Relaxed structures: YSc2Al2N5

The Al and Y atoms of YSc2Al2N5 were arranged in different patterns on the sites that they share. All patterns used one cell of 20 atoms with 6 of these sites, and the atoms and the lattice relaxed.

YSc2Al2N5 (R3m), R3m order with 20% unlike pairs, relaxed in PBEsol (VASP):
{"group": "R3m", "cell": {"a": 3.114, "c": 38.047}, "sites": [["Al", "3a", 0, 0, 0.2013], ["Al", "3a", 0, 0, 0.5954], ["N", "3a", 0, 0, 0.1034], ["N", "3a", 0, 0, 0.291], ["N", "3a", 0, 0, 0.5052], ["N", "3a", 0, 0, 0.7018], ["N", "3a", 0, 0, 0.8982], ["Sc", "3a", 0, 0, 0.4027], ["Sc", "3a", 0, 0, 0.8045], ["Y", "3a", 0, 0, 0.9964]]}

YSc2Al2N5 (R-3m), R3m order with 40% unlike pairs, relaxed in PBEsol (VASP):
{"group": "R-3m", "cell": {"a": 3.123, "c": 37.798}, "sites": [["Al", "6c", 0, 0, 0.0984], ["N", "3a", 0, 0, 0], ["N", "6c", 0, 0, 0.2054], ["N", "6c", 0, 0, 0.4021], ["Sc", "6c", 0, 0, 0.2989], ["Y", "3b", 0, 0, 0.5]]}

YSc2Al2N5 (R3m), R3m order with 30% unlike pairs, relaxed in PBEsol (VASP):
{"group": "R3m", "cell": {"a": 3.119, "c": 75.847}, "sites": [["Al", "3a", 0, 0, 0.1002], ["Al", "3a", 0, 0, 0.2968], ["Al", "3a", 0, 0, 0.5016], ["Al", "3a", 0, 0, 0.5997], ["N", "3a", 0, 0, 0.0511], ["N", "3a", 0, 0, 0.1535], ["N", "3a", 0, 0, 0.2516], ["N", "3a", 0, 0, 0.3502], ["N", "3a", 0, 0, 0.4482], ["N", "3a", 0, 0, 0.5506], ["N", "3a", 0, 0, 0.6447], ["N", "3a", 0, 0, 0.752], ["N", "3a", 0, 0, 0.8497], ["N", "3a", 0, 0, 0.9482], ["Sc", "3a", 0, 0, 0.2001], ["Sc", "3a", 0, 0, 0.4016], ["Sc", "3a", 0, 0, 0.7007], ["Sc", "3a", 0, 0, 0.9012], ["Y", "3a", 0, 0, 0.8009], ["Y", "3a", 0, 0, 0.9974]]}

YSc2Al2N5 (R3m), R3m order with 10% unlike pairs, relaxed in PBEsol (VASP):
{"group": "R3m", "cell": {"a": 3.112, "c": 76.145}, "sites": [["Al", "3a", 0, 0, 0.0039], ["Al", "3a", 0, 0, 0.3979], ["Al", "3a", 0, 0, 0.4957], ["Al", "3a", 0, 0, 0.7009], ["N", "3a", 0, 0, 0.0493], ["N", "3a", 0, 0, 0.1475], ["N", "3a", 0, 0, 0.2544], ["N", "3a", 0, 0, 0.3525], ["N", "3a", 0, 0, 0.4467], ["N", "3a", 0, 0, 0.5489], ["N", "3a", 0, 0, 0.656], ["N", "3a", 0, 0, 0.7458], ["N", "3a", 0, 0, 0.8435], ["N", "3a", 0, 0, 0.9552], ["Sc", "3a", 0, 0, 0.0963], ["Sc", "3a", 0, 0, 0.3055], ["Sc", "3a", 0, 0, 0.6047], ["Sc", "3a", 0, 0, 0.7973], ["Y", "3a", 0, 0, 0.1962], ["Y", "3a", 0, 0, 0.9016]]}
